KIn4I5 (I4/m)

This crystal was built from RbIn4I5 (I4/m) by replacing Rb by K.

r2SCAN: meta-GGA DFT (our DFT code), gave the structure
HSE06: hybrid DFT (our DFT code), at the r2SCAN geometry
PBEsol: plane-wave DFT (our DFT code), relaxed for itself

Computing times, on virtual CPUs of a shared AMD EPYC server
Method | k-points | One run
r2SCAN (our DFT code) | 4×4×4 | 60 s on 1 CPU
PBEsol (our DFT code) | 4×4×4 | 22 s on 1 CPU
r2SCAN+rVV10 (our DFT code) | 4×4×4 | 47 s on 2 CPUs
RS-DDH (VASP) | 2×2×2 | not given
HSE06 (our DFT code) | 2×2×2 | 46 s on 1 CPU
One run is the wall time to compute the 10-atom cell from scratch, at fixed geometry with those k-points, plus any analysis of its bands, orbitals and charges, which differs between methods. One run of RS-DDH (VASP) leaves out the run for its permittivity. Semilocal runs correct the energies, forces and stresses of HSE06 (our DFT code) for a coarse k-mesh, and a single run's time leaves them out.

Spin-orbit coupling is left out of the properties listed below, though the crystal holds I. The formation energy's elemental references include the I2 molecule. The HSE06 k-mesh is coarse, which can put its gap about 0.05 eV off.

Band gap (eV): r2SCAN gives 1.93, HSE06 gives 2.24, PBEsol gives 1.36
Formation energy (eV/atom): r2SCAN gives −0.861, PBEsol gives −0.757
Volume per atom (Å³): r2SCAN gives 42.99, PBEsol gives 40.23
Mean static permittivity: PBEsol gives 20.3
Bulk modulus (GPa): PBEsol gives 17
Harmonic-mean electron mass (m_e): r2SCAN gives 0.362, HSE06 gives 0.357, PBEsol gives 0.328

In r2SCAN the gap is direct; the valence edge is mainly I p and In s; the conduction edge is mainly In p.

At 0 K, r2SCAN finds no imaginary vibration at the zone centre.

The crystal is tetragonal (I4/m). Its primitive cell in extended XYZ format, in Å:
10
Lattice="-5.5398 5.5398 -3.5023 5.5398 -5.5398 -3.5023 -5.5398 -5.5398 3.5023" pbc="T T T"
K 0 0 0
In -2.219 -4.405 0
In -3.321 -1.135 -3.502
In -6.675 -2.219 0
In 1.135 -3.321 -3.502
I 0 0 -3.502
I -1.109 -7.743 0
I -4.43 2.204 -3.502
I -3.336 -1.109 0
I -2.204 -4.43 -3.502

K has 6 I at 3.50 to 3.52 Å; In has 6 I at 3.48 to 3.52 Å.